Relaxed structures: EuZnSi

Superlattices of EuZnSi and EuZnGe were built with (0001) interfaces. Each has n planes of Si and then n of Ge, and n was varied. Each stands free: its atoms and lattice relaxed, so the two kinds of layer share one in-plane lattice. The two pure crystals are given unstrained, in the same structure.

EuZnSi (P63/mmc), spin-polarized, relaxed in PBEsol (VASP):
{"group": "P6_3/mmc", "cell": {"a": 4.194, "c": 8.152}, "sites": [["Eu", "2a", 0, 0, 0], ["Si", "2d", "1/3", "2/3", 0.75], ["Zn", "2c", "1/3", "2/3", 0.25]]}

Eu2Zn2SiGe (P-6m2), 1 + 1 superlattice, spin-polarized, relaxed in r2SCAN (VASP):
{"group": "P-6m2", "cell": {"a": 4.239, "c": 8.575}, "sites": [["Eu", "2g", 0, 0, 0.2481], ["Ge", "1f", "2/3", "1/3", 0.5], ["Si", "1c", "1/3", "2/3", 0], ["Zn", "1d", "1/3", "2/3", 0.5], ["Zn", "1e", "2/3", "1/3", 0]]}

EuZnGe (P63/mmc), spin-polarized, relaxed in PBEsol (VASP):
{"group": "P6_3/mmc", "cell": {"a": 4.268, "c": 8.131}, "sites": [["Eu", "2a", 0, 0, 0], ["Ge", "2d", "1/3", "2/3", 0.75], ["Zn", "2c", "1/3", "2/3", 0.25]]}

EuZnGe (P63/mmc), spin-polarized, relaxed in r2SCAN (VASP):
{"group": "P6_3/mmc", "cell": {"a": 4.274, "c": 8.566}, "sites": [["Eu", "2a", 0, 0, 0], ["Ge", "2d", "1/3", "2/3", 0.75], ["Zn", "2c", "1/3", "2/3", 0.25]]}
